ZnPb2SnS4 (C2/m)

ZnPb2SnS4 was derived from MgPb2SnS4 (C2/m; itself made from PbSnSe2 by substitution) by replacing Mg by Zn.

How was it computed?
Structure relaxed by PBEsol in our DFT code. Also run on that structure: the hybrid HSE06 (VASP). Relaxed separately: the machine-learned potential PET-OMat-S.

Computing times, on virtual CPUs of a shared AMD EPYC server
Method | k-points | One run
PBEsol (our DFT code) | 7×7×4 | 43 s on 1 CPU
r2SCAN (our DFT code) | 7×7×4 | 34 s on 1 CPU
TM (VASP) | 7×7×4 | not given
LC-ωPBE (VASP) | 4×4×2 | not given
HSE06 (VASP) | 4×4×2 | not given
PET-OMat-S | n/a | under 1 s on 1 CPU
One run is the wall time to compute the 8-atom cell from scratch, at fixed geometry with those k-points, plus any analysis of its bands, orbitals and charges, which differs between methods.

A machine-learned potential finds that this structure, once disturbed, distorts and gains at least 32 meV per atom. Spin-orbit coupling is left out of the properties listed below, though the crystal holds Pb. The formation energy's elemental references include the S8 molecule. A review of the runs doubts the band gap from LC-ωPBE (VASP), as the step to a band edge, which was taken from another method's bands, may not hold here.

What does the calculation predict?
Band gap (eV): PBEsol gives 0.15, HSE06 gives 0.63
Formation energy (eV/atom): PBEsol gives −0.491, PET-OMat-S gives −0.476
Volume per atom (Å³): PBEsol gives 22.65, PET-OMat-S gives 25.64
Bulk modulus (GPa): PBEsol gives 51, PET-OMat-S gives 23
Shear modulus (GPa): PBEsol gives 16, PET-OMat-S gives 17

LC-ωPBE typically makes a semiconductor's gap 4.5 eV too wide. The hybrid LC-ωPBE in the program VASP disagrees on the band gap, giving 4.57 eV.

What is known of its stability?
At 0 K, PBEsol finds it unstable, with imaginary vibration at the zone centre (down to 46i cm⁻¹).

Where are the atoms?
The crystal is monoclinic (C2/m). Its primitive cell in fractional coordinates:
a, b, c = 6.94, 6.94, 6.929 Å; α, β, γ = 100.34°, 100.34°, 33.56°
Zn 0 0 0.5
S 0.6101 0.6101 0.3926
S 0.3899 0.3899 0.6074
S 0.11 0.11 0.8331
S 0.89 0.89 0.1669
Sn 0.5 0.5 0
Pb 0.7508 0.7508 0.7445
Pb 0.2492 0.2492 0.2555